Crystal record: CaMgCu (Pbcm)

The starting structure is a calculated one from the Alexandria database (agm003212423).

How was it computed?
We optimised the atoms and lattice with plane-wave PBEsol, keeping the symmetry. We then ran the hybrid HSE06 on the result. For comparison we relaxed it with the machine-learned potential MACE-MPA-0.

Computing times, on virtual CPUs of a shared AMD EPYC server
Method | k-points | One run
PBEsol | 6×4×6 | 72 s on 1 CPU
r2SCAN | 6×4×6 | 70 s on 1 CPU
HSE06 | 6×4×6 | 1.8 min on 8 CPUs
HSEsol | 6×4×6 | 1.7 min on 8 CPUs
MACE-MPA-0 | n/a | under 1 s on 1 CPU
One run is the wall time to compute the 12-atom cell from scratch, at fixed geometry with those k-points, plus any analysis of its bands, orbitals and charges, which differs between methods.

HSE06 tends to make a metal's bands too wide and its moments too large, so a GGA is often nearer to measurement. The density of states is a broadened average over interpolated bands, and can be 20% or more from the value at the Fermi level itself.

Where are the atoms?
data_CaMgCu
_symmetry_space_group_name_H-M 'Pbcm'
_symmetry_Int_Tables_number 57
_cell_length_a 5.715
_cell_length_b 7.81
_cell_length_c 6.004
_cell_angle_alpha 90
_cell_angle_beta 90
_cell_angle_gamma 90
loop_
_atom_site_label
_atom_site_fract_x
_atom_site_fract_y
_atom_site_fract_z
Mg1 0.3772 0.25 0
Ca1 0.1464 0.9001 0.25
Cu1 0.65 0.0374 0.25

What does the calculation predict?
Property | Method and value
Formation energy (eV/atom) | PBEsol gives −0.092, MACE-MPA-0 gives −0.129
Volume per atom (Å³) | PBEsol gives 22.34, MACE-MPA-0 gives 23.52
Bulk modulus (GPa) | PBEsol gives 42, MACE-MPA-0 gives 35
Density of states within 0.4 eV of E_F (states/eV per atom) | PBEsol gives 0.54, HSE06 gives 0.44
Shear modulus (GPa) | PBEsol gives 22, MACE-MPA-0 gives 18
Debye temperature from elasticity (K) | PBEsol gives 311, MACE-MPA-0 gives 285

It has no band gap in PBEsol. It has none in HSE06 or HSEsol either.

What is known of its stability?
At 0 K, PBEsol finds no imaginary vibration at the zone centre.